Relaxed structures: In7GaPAs7

One point defect at a time was put into In7GaPAs7: As vacancy (site 2 of 7); In vacancy (site 2 of 7); In vacancy (site 3 of 7). The perfect cell has 32 atoms. Its lattice was held, and the atoms relaxed.

A neutral As vacancy (site 2 of 7) in In7GaPAs7 (P1), 32-atom cell, spin-polarized, relaxed in r2SCAN:
31
Lattice="0 -8.5079 0 1.8783 -4.2539 -7.1259 12.5872 2.127 7.1221" pbc="T T T"
In 1.652 -10.591 -5.882
In 1.634 -6.43 -5.889
As 4.191 -10.688 -5.291
As 4.174 -6.329 -5.285
In 4.558 -8.51 -3.877
In 4.53 -4.251 -3.585
As 7.144 -8.506 -3.199
As 7.18 -4.257 -3.174
Ga 0.744 -8.514 -2.41
As 3.09 -8.502 -1.68
In 7.379 -8.505 -0.599
In 7.471 -4.257 -0.569
In 3.657 -6.109 -0.499
In 3.667 -2.359 -0.475
As 9.958 -8.504 0.069
As 10.023 -4.258 0.091
As 6.205 -6.365 0.356
As 6.215 -2.143 0.359
In 10.449 -2.115 1.541
In 10.442 -6.393 1.557
As 13.04 -2.126 2.224
As 12.989 -6.388 2.272
In 6.466 -6.373 2.974
In 6.481 -2.135 2.978
P 8.979 -6.379 3.652
P 9 -2.132 3.654
Ga 12.75 -2.134 4.632
In 9.555 -4.263 5
In 9.556 0.006 4.987
As 12.173 -4.299 5.666
As 12.174 0.034 5.66

A neutral As vacancy (site 2 of 7) in In7GaPAs7 (P1), 32-atom cell, spin-polarized, relaxed in PBEsol:
31
Lattice="0 -8.4793 0 1.8711 -4.2396 -7.1004 12.5364 2.1198 7.0959" pbc="T T T"
In 1.648 -10.552 -5.861
In 1.627 -6.412 -5.866
As 4.183 -10.659 -5.272
As 4.164 -6.302 -5.276
In 4.522 -8.477 -3.866
In 4.505 -4.247 -3.561
As 7.104 -8.473 -3.191
As 7.148 -4.242 -3.161
Ga 0.747 -8.482 -2.399
As 3.086 -8.482 -1.657
In 7.344 -8.48 -0.602
In 7.449 -4.23 -0.563
In 3.649 -6.091 -0.499
In 3.637 -2.402 -0.499
As 9.914 -8.474 0.065
As 9.992 -4.237 0.091
As 6.184 -6.337 0.353
As 6.173 -2.133 0.357
In 10.411 -2.102 1.542
In 10.389 -6.371 1.551
As 12.995 -2.118 2.21
As 12.93 -6.368 2.263
In 6.435 -6.346 2.965
In 6.456 -2.129 2.967
P 8.938 -6.353 3.641
P 8.962 -2.121 3.642
Ga 12.715 -2.124 4.62
In 9.523 -4.244 4.98
In 9.524 0.009 4.964
As 12.131 0.042 5.644
As 12.129 -4.288 5.65

A neutral In vacancy (site 2 of 7) in In7GaPAs7 (P1), 32-atom cell, relaxed in r2SCAN:
31
Lattice="0 -8.5079 0 1.8783 -4.2539 -7.1259 12.5872 2.127 7.1221" pbc="T T T"
In 1.645 -10.651 -5.891
In 1.658 -6.357 -5.886
As 4.161 -10.869 -5.117
As 4.173 -6.158 -5.115
In 4.577 -8.514 -3.945
As 6.89 -4.251 -3.327
As 7.168 -8.511 -3.239
Ga 0.665 -8.505 -2.37
Ga 0.698 -4.257 -2.34
As 3.126 -4.257 -1.9
As 3.066 -8.508 -1.745
In 7.389 -4.255 -0.738
In 7.363 -8.506 -0.619
In 3.579 -6.337 -0.297
In 3.585 -2.173 -0.3
As 9.95 -4.253 0.049
As 9.942 -8.505 0.062
As 6.189 -6.357 0.347
As 6.194 -2.151 0.349
In 10.461 -6.377 1.542
In 10.433 -2.126 1.544
As 13.03 -6.374 2.268
As 12.981 -2.129 2.289
In 6.473 -6.462 2.994
In 6.465 -2.044 3.001
P 8.991 -6.391 3.647
P 8.982 -2.117 3.658
In 9.568 -4.257 4.995
In 9.6 0.003 5.003
As 12.171 -4.259 5.657
As 12.191 0.005 5.664

A neutral In vacancy (site 2 of 7) in In7GaPAs7 (P1), 32-atom cell, relaxed in PBEsol:
31
Lattice="0 -8.4793 0 1.8711 -4.2396 -7.1004 12.5364 2.1198 7.0959" pbc="T T T"
In 1.661 -10.624 -5.863
In 1.678 -6.331 -5.856
As 4.167 -10.899 -5.049
As 4.181 -6.069 -5.046
In 4.547 -8.485 -3.956
As 6.777 -4.232 -3.343
As 7.131 -8.483 -3.238
Ga 0.671 -8.476 -2.36
Ga 0.72 -4.245 -2.336
As 3.166 -4.244 -1.948
As 3.067 -8.48 -1.732
In 7.349 -4.241 -0.759
In 7.316 -8.476 -0.621
In 3.543 -6.298 -0.282
In 3.55 -2.184 -0.285
As 9.901 -4.24 0.038
As 9.893 -8.474 0.056
As 6.154 -6.33 0.348
As 6.159 -2.147 0.349
In 10.422 -6.355 1.534
In 10.378 -2.119 1.533
As 12.991 -6.354 2.254
As 12.924 -2.124 2.274
In 6.442 -6.456 2.992
In 6.427 -2.019 2.998
P 8.955 -6.373 3.635
P 8.938 -2.106 3.646
In 9.531 -4.241 4.974
In 9.575 0.002 4.985
As 12.132 -4.241 5.639
As 12.161 0 5.649

A neutral In vacancy (site 3 of 7) in In7GaPAs7 (P1), 32-atom cell, spin-polarized, relaxed in r2SCAN:
31
Lattice="0 -8.5079 0 1.8783 -4.2539 -7.1259 12.5872 2.127 7.1221" pbc="T T T"
In 1.552 -10.637 -5.875
As 3.635 -6.38 -5.375
As 4.107 -10.633 -5.227
In 4.57 -8.379 -3.925
In 4.577 -4.381 -3.928
As 7.138 -8.484 -3.191
As 7.152 -4.273 -3.205
Ga 0.688 -8.452 -2.391
Ga 0.69 -4.307 -2.401
As 3.069 -8.517 -1.73
As 3.07 -4.242 -1.733
In 7.419 -8.516 -0.571
In 7.422 -4.244 -0.587
In 3.637 -6.378 -0.308
In 3.544 -2.127 -0.198
As 9.988 -8.515 0.106
As 9.992 -4.25 0.074
As 6.211 -6.376 0.368
As 6.168 -2.13 0.379
In 10.523 -6.373 1.586
In 10.556 -2.139 1.585
As 13.074 -6.278 2.272
As 13.105 -2.251 2.26
In 6.477 -6.37 2.99
In 6.538 -2.133 2.992
P 8.977 -6.37 3.648
P 9.02 -2.138 3.65
In 9.574 -4.259 5.012
In 9.591 0.005 4.979
As 12.217 0.002 5.42
As 12.162 -4.253 5.672

A neutral In vacancy (site 3 of 7) in In7GaPAs7 (P1), 32-atom cell, spin-polarized, relaxed in PBEsol:
31
Lattice="0 -8.4793 0 1.8711 -4.2396 -7.1004 12.5364 2.1198 7.0959" pbc="T T T"
As 3.535 -6.364 -5.396
As 4.058 -10.594 -5.228
In 4.541 -8.348 -3.929
In 4.531 -4.369 -3.939
As 7.116 -8.456 -3.192
As 7.106 -4.269 -3.21
Ga 0.638 -8.462 -2.398
Ga 0.64 -4.254 -2.402
As 3.04 -8.488 -1.743
As 3.041 -4.225 -1.743
In 7.399 -8.489 -0.572
In 7.379 -4.233 -0.594
In 3.605 -6.358 -0.323
In 3.517 -2.116 -0.2
As 9.968 -8.484 0.111
As 9.941 -4.233 0.065
As 6.176 -6.362 0.365
As 6.138 -2.122 0.38
In 14.014 -8.479 1.264
In 10.509 -6.339 1.581
In 10.547 -2.139 1.578
As 13.074 -6.148 2.225
As 13.105 -2.345 2.219
In 6.47 -6.359 2.982
In 6.543 -2.124 2.985
P 8.967 -6.359 3.642
P 9.018 -2.117 3.643
In 9.557 -4.245 4.991
In 9.612 0.008 4.991
As 12.199 0.003 5.614
As 12.13 -4.239 5.66
